Computed properties of PdAsN (P213)

This crystal was derived from PdN2 (Pa-3) by replacing 50% of the N by As in an ordered pattern.

VASP relaxed the cell in r2SCAN, with PBE PAW potentials (N, As, Pd), a 520 eV cutoff, Gaussian smearing of 0.1 eV. That geometry also served for the hybrid HSE06 (VASP). A copy was also relaxed with PBEsol (VASP) and the machine-learned potential PET-MAD-S 1.6.

Computing times, on virtual CPUs of a shared Intel Xeon server
Method | k-points | One run
r2SCAN (VASP) | 7×7×7 | not given
r2SCAN (GPAW) | 7×7×7 | 13 min on 8 CPUs
PBEsol (VASP) | 7×7×7 | not given
SCAN (VASP) | 7×7×7 | not given
PBEsol0 (VASP) | 4×4×4 | not given
HSE06 (VASP) | 6×6×6 | not given
PET-MAD-S 1.6 | n/a | under 1 s on 1 CPU
PBEsol+DMFT (w2dynamics) | 6×6×6 | not given
One run is the wall time to compute the 12-atom cell from scratch, at fixed geometry with those k-points, plus any analysis of its bands, orbitals and charges, which differs between methods. HSE06 (VASP) takes its exact exchange from every second k-point along each axis. DMFT's k-points and times are for primitive cells, which can have fewer atoms, and one run covers its bands and all the iterations of its loop.

The HSE06 k-mesh misses a band edge, which was reached by a step of 0.14 eV along the r2SCAN bands.

The crystal is cubic, P213 (No. 198), with a = 5.446 Å. Its sites are N 4a (0.398, 0.398, 0.398); As 4a (0.091, 0.909, 0.409); Pd 4a (0.015, 0.485, 0.515).

Band gap (eV): r2SCAN gives 0.04, HSE06 gives 0.41, PBEsol gives 0.00
Formation energy (eV/atom): r2SCAN gives 0.145, PBEsol gives 0.114, PET-MAD-S 1.6 gives 0.166
Volume per atom (Å³): r2SCAN gives 13.46, PBEsol gives 13.16, PET-MAD-S 1.6 gives 13.56
Bulk modulus (GPa): PET-MAD-S 1.6 gives 148

In GPAW, r2SCAN gives a formation energy of 0.199 eV/atom. GAM in the program VASP disagrees on the formation energy, giving 0.521 eV/atom. The hybrid PBEsol0 in the program VASP disagrees on the band gap, giving 0.93 eV. Dynamical mean-field theory (PBEsol+DMFT in w2dynamics; U = 5.2 eV and J = 0.7 eV on Pd d; a static U of 2 eV on As p and 6 eV on N p) describes the paramagnet at 600 K. Such results depend on U and J, and a gap is typically 0.6 eV off. The paramagnet is an insulator, whose states are 12% Pd d just below the gap and 34% just above. It has a gap of about 0.5 eV and no large unscreened d moment.

At 0 K, PET-MAD-S 1.6 finds no imaginary vibration at the zone centre. In r2SCAN it is unstable against its elements.